Relaxed structures: Mn5FeCo6

One point defect at a time was put into Mn5FeCo6: Mn vacancy (site 1 of 3); Co vacancy (next to 2 Fe and 6 Mn). The perfect cell has 36 atoms. Its lattice was held, and the atoms relaxed.

A neutral Mn vacancy (site 1 of 3) in Mn5FeCo6 (Cmmm), 36-atom cell, spin-polarized, relaxed in r2SCAN:
{"group": "C2/m", "cell": {"a": 12.046, "b": 12.053, "c": 6.956, "beta": 125.22}, "sites": [["Co", "4i", 0.0765, 0, 0.3981], ["Co", "4i", 0.0845, 0.5, 0.9141], ["Co", "4i", 0.2375, 0, 0.2333], ["Co", "8j", 0.0794, 0.1554, 0.9197], ["Co", "8j", 0.0821, 0.3354, 0.4171], ["Co", "8j", 0.2493, 0.1655, 0.7522], ["Fe", "2d", 0, 0.5, 0.5], ["Fe", "4i", 0.1698, 0, 0.8293], ["Mn", "4g", 0, 0.3323, 0], ["Mn", "4h", 0, 0.167, 0.5], ["Mn", "4i", 0.1676, 0.5, 0.3352], ["Mn", "8j", 0.1677, 0.3337, 0.8333], ["Mn", "8j", 0.1699, 0.1696, 0.3409]]}

A neutral Mn vacancy (site 1 of 3) in Mn5FeCo6 (Cmmm), 36-atom cell, spin-polarized, relaxed in PBEsol:
{"group": "C2/m", "cell": {"a": 11.916, "b": 11.921, "c": 6.882, "beta": 125.2}, "sites": [["Co", "4i", 0.0821, 0, 0.414], ["Co", "4i", 0.0833, 0.5, 0.9179], ["Co", "4i", 0.2486, 0, 0.2456], ["Co", "8j", 0.083, 0.1648, 0.9162], ["Co", "8j", 0.0836, 0.3332, 0.4171], ["Co", "8j", 0.25, 0.3339, 0.2517], ["Fe", "2d", 0, 0.5, 0.5], ["Fe", "4i", 0.1647, 0, 0.8321], ["Mn", "4g", 0, 0.3316, 0], ["Mn", "4h", 0, 0.1657, 0.5], ["Mn", "4i", 0.1683, 0.5, 0.338], ["Mn", "8j", 0.1649, 0.1641, 0.3289], ["Mn", "8j", 0.1675, 0.3326, 0.8349]]}

A neutral Co vacancy (next to 2 Fe and 6 Mn) in Mn5FeCo6 (Cmmm), 36-atom cell, spin-polarized, relaxed in r2SCAN:
35
Lattice="-4.0186 0 5.6782 2.0093 -6.0264 5.6782 2.0093 6.0264 5.6782" pbc="T T T"
Fe 0.046 0 2.811
Co -2.002 0 4.189
Co 0 -1.984 4.252
Co 0 1.984 4.252
Mn -2.008 -1.963 5.704
Mn -3.956 0 5.714
Mn -0.066 0 5.722
Mn -2.008 1.963 5.704
Co 1.981 -4.015 7.109
Co 0.028 -2.013 7.113
Co 1.999 0 7.116
Co 0.028 2.013 7.113
Co 1.981 4.015 7.109
Mn -0.006 -4.008 8.521
Mn -2.011 -1.952 8.48
Mn 2.018 -2.016 8.526
Fe -0.039 0 8.499
Mn -2.011 1.952 8.48
Mn 2.018 2.016 8.526
Mn -0.006 4.008 8.521
Co -2.004 -4.031 9.933
Co -0.005 -1.994 9.926
Co 2.013 0 9.921
Co -0.005 1.994 9.926
Co -2.004 4.031 9.933
Co -2.02 0 9.952
Mn 2.005 -2.009 11.349
Mn 2.005 2.009 11.349
Mn -2.008 -2.008 11.352
Mn 0.002 0 11.36
Mn -2.008 2.008 11.352
Co 0 -2.006 12.783
Co 2.02 0 12.785
Co 0 2.006 12.783
Fe -0.004 0 14.191

A neutral Co vacancy (next to 2 Fe and 6 Mn) in Mn5FeCo6 (Cmmm), 36-atom cell, spin-polarized, relaxed in PBEsol:
35
Lattice="-3.9774 0 5.6163 1.9887 -5.9604 5.6163 1.9887 5.9604 5.6163" pbc="T T T"
Fe 0.06 0 2.767
Co -0.001 -1.967 4.214
Co -1.975 0 4.151
Co -0.001 1.967 4.214
Mn -1.987 -1.923 5.651
Mn -3.9 0 5.653
Mn -0.082 0 5.673
Mn -1.987 1.923 5.651
Co 1.968 -3.969 7.021
Co 0.022 -1.994 7.029
Co 1.976 0 7.033
Co 0.022 1.994 7.029
Co 1.968 3.969 7.021
Mn -0.004 -3.965 8.427
Mn 1.996 -1.996 8.435
Mn -1.99 -1.917 8.379
Fe -0.053 0 8.402
Mn -1.99 1.917 8.379
Mn 1.996 1.996 8.435
Mn -0.004 3.965 8.427
Co -1.982 -3.977 9.826
Co -0.006 -1.984 9.829
Co 1.989 0 9.821
Co -0.006 1.984 9.829
Co -1.982 3.977 9.826
Co -2.004 0 9.861
Mn -1.989 -1.983 11.23
Mn 1.986 -1.985 11.223
Mn 0.001 0 11.236
Mn -1.989 1.983 11.23
Mn 1.986 1.985 11.223
Co 0 -1.992 12.636
Co 2.001 0 12.63
Co 0 1.992 12.636
Fe -0.003 0 14.034
